Monoclinic Sb8Te5S7 from first principles

Sb8Te5S7 was derived from Sb2Se3 (Pnma) by replacing 58.3% of the Se by S in an ordered pattern, then replacing Se by Te.

Method
We optimised the atoms and lattice with plane-wave PBE+D3(BJ) in VASP, keeping the symmetry. We then ran the hybrid HSE06@PBE (GPAW) on the result.

Computing times, on virtual CPUs of a shared server
Method | k-points | One run
PBE+D3(BJ) (VASP) | 2×6×2 | not given
r2SCAN+rVV10 (VASP) | 2×6×2 | not given
HSE06@PBE (GPAW) | 1×3×1 | 73 s on 6 CPUs
One run is the wall time to compute the 20-atom cell from scratch, at fixed geometry with those k-points, plus any analysis of its bands, orbitals and charges, which differs between methods.

The HSE06@PBE k-mesh misses a band edge, which was reached by a step of 0.31 eV along the PBE+D3(BJ) bands. Spin-orbit coupling is left out of the properties listed below, though the crystal holds Te. The formation energy's elemental references include the S8 molecule. In PBE+D3(BJ), the conduction edge lies off the points of symmetry and was only roughly located, which at times puts the electron mass 10% or more off.

Structure
The crystal is monoclinic (Pm). Its primitive cell in fractional coordinates:
a, b, c = 11.211, 4.001, 12.094 Å; α, β, γ = 90°, 91.07°, 90°
S 0.8808 0.75 0.9577
S 0.1394 0.25 0.0277
S 0.3605 0.25 0.5466
S 0.6151 0.75 0.4661
S 0.9353 0.75 0.6129
S 0.0454 0.25 0.3938
S 0.4472 0.25 0.8815
Te 0.8251 0.25 0.2201
Te 0.1976 0.75 0.7628
Te 0.288 0.75 0.2776
Te 0.6948 0.25 0.7267
Te 0.5577 0.75 0.1366
Sb 0.996 0.75 0.136
Sb 0.0288 0.25 0.8467
Sb 0.4626 0.25 0.3655
Sb 0.5167 0.75 0.6494
Sb 0.6889 0.25 0.0152
Sb 0.3378 0.75 0.972
Sb 0.157 0.75 0.4851
Sb 0.8251 0.25 0.5202

Stability
At 0 K, the machine-learned potential PET-MAD-S 1.6+D3(BJ) finds a vibration that is very soft or unstable.

Properties
Method | Band gap (eV) | Formation energy (eV/atom) | Volume per atom (Å³) | Harmonic-mean electron mass (m_e)
PBE+D3(BJ) | 0.39 | −0.229 | 27.12 | 0.280
HSE06@PBE | 0.75 | n/a | n/a | n/a

In PBE+D3(BJ) the gap is indirect; the valence edge is mainly Te p and S p.